MnNiSe3 (R-3)

MnNiSe3 was modelled from V2Se3 (R-3) by replacing V by Ni, then replacing 50% of the Ni by Mn in an ordered pattern.

How was it computed?
GPAW relaxed the cell in PBEsol, with GPAW's PBE PAW data sets, plane waves to 600 eV, Gaussian smearing of 0.1 eV. That geometry also served for mBEEF (VASP). A copy was also relaxed with the machine-learned potential MACE-MPA-0.

Computing times, on virtual CPUs of a shared AMD EPYC server
Method | k-points | One run
PBEsol (GPAW) | 6×6×6 | 4 min on 8 CPUs
mBEEF (VASP) | 6×6×6 | not given
HSE06 (VASP) | 4×4×4 | not given
MACE-MPA-0 | n/a | under 1 s on 1 CPU
PBEsol+DMFT (w2dynamics) | 8×8×8 | not given
One run is the wall time to compute the 10-atom cell from scratch, at fixed geometry with those k-points, plus any analysis of its bands, orbitals and charges, which differs between methods. DMFT's k-points and times are for primitive cells, which can have fewer atoms, and one run covers its bands and all the iterations of its loop.

The formation energy's elemental references include antiferromagnetic fcc Mn. mBEEF is a meta-GGA that was fitted to molecules, solids and adsorption together. The density of states is a broadened average over interpolated bands, and can be 20% or more from the value at the Fermi level itself. Bulk MnNiSe3 was computed with parallel spins. At its relaxed geometry under PBEsol, one antiparallel start ends about 45 meV per magnetic atom lower, so the moment, gap and stability given are not the ground state's.

Where are the atoms?
The crystal is trigonal, R-3 (No. 148, hexagonal axes), with a = 6.159 Å, c = 15.516 Å. Its sites are Mn 3a (0, 0, 0), 3b (0, 0, 1/2); Ni 6c (0, 0, 0.1734); Se 18f (0.0034, 0.3336, 0.0838).

What is known of its stability?
At 0 K, MACE-MPA-0 finds no imaginary vibration in a supercell of 80 atoms. Its PBEsol energy of mixing from Ni2Se3 and Mn2Se3 in the R-3 structure is +26 meV/atom.

What does the calculation predict?
Formation energy (eV/atom): PBEsol gives −0.343, MACE-MPA-0 gives −0.375
Spin moment per atom (μB): PBEsol gives 0.40, mBEEF gives 0.98
Volume per atom (Å³): PBEsol gives 16.99, MACE-MPA-0 gives 19.02
Bulk modulus (GPa): MACE-MPA-0 gives 44
Density of states within 0.4 eV of E_F (states/eV per atom): PBEsol gives 0.77, mBEEF gives 0.51

It has no band gap in PBEsol, and the states at the Fermi level are mainly Mn d and Ni d. Dynamical mean-field theory (PBEsol+DMFT in w2dynamics; U = 6 eV and J = 0.76 eV on Mn d; U = 8.5 eV and J = 0.93 eV on Ni d; a static U of 3 eV on Se p) describes the paramagnet at 600 K. Such results depend on U and J, and some true Mott insulators stay metals. The paramagnet is a bad metal, in which d electrons of Mn scatter too strongly to form quasiparticles, so it has no mass enhancement. It has unscreened d moments of up to 2.8 μB.